Relaxed structures: Ag

The outermost plane of Ag on both faces of a (001) film of Ag was replaced by Ti, Fe or In. The film has 5 atoms in its cell. They relaxed, at the in-plane lattice that an earlier step gave it.

A (001) film of Ag, about 10 Å thick, relaxed in PBEsol:
5
Lattice="2.8674 0 0 0 2.8674 0 0 0 21.2096" pbc="T T F"
Ag 1.434 1.434 6.596
Ag 0 0 8.578
Ag 1.434 1.434 10.605
Ag 0 0 12.631
Ag 1.434 1.434 14.614

A (001) film of Ag, about 10 Å thick, with Ti for the outermost Ag, spin-polarized, relaxed in PBEsol:
5
Lattice="2.8674 0 0 0 2.8674 0 0 0 21.0325" pbc="T T F"
Ti 1.434 1.434 6.495
Ag 0 0 8.484
Ag 1.434 1.434 10.516
Ag 0 0 12.548
Ti 1.434 1.434 14.537

A (001) film of Ag, about 10 Å thick, with Fe for the outermost Ag, spin-polarized, relaxed in PBEsol:
5
Lattice="2.8674 0 0 0 2.8674 0 0 0 21.0325" pbc="T T F"
Fe 1.434 1.434 6.729
Ag 0 0 8.485
Ag 1.434 1.434 10.516
Ag 0 0 12.547
Fe 1.434 1.434 14.303

A (001) film of Ag, about 10 Å thick, with In for the outermost Ag, relaxed in PBEsol:
5
Lattice="2.8674 0 0 0 2.8674 0 0 0 21.0325" pbc="T T F"
In 1.434 1.434 6.152
Ag 0 0 8.483
Ag 1.434 1.434 10.516
Ag 0 0 12.549
In 1.434 1.434 14.881
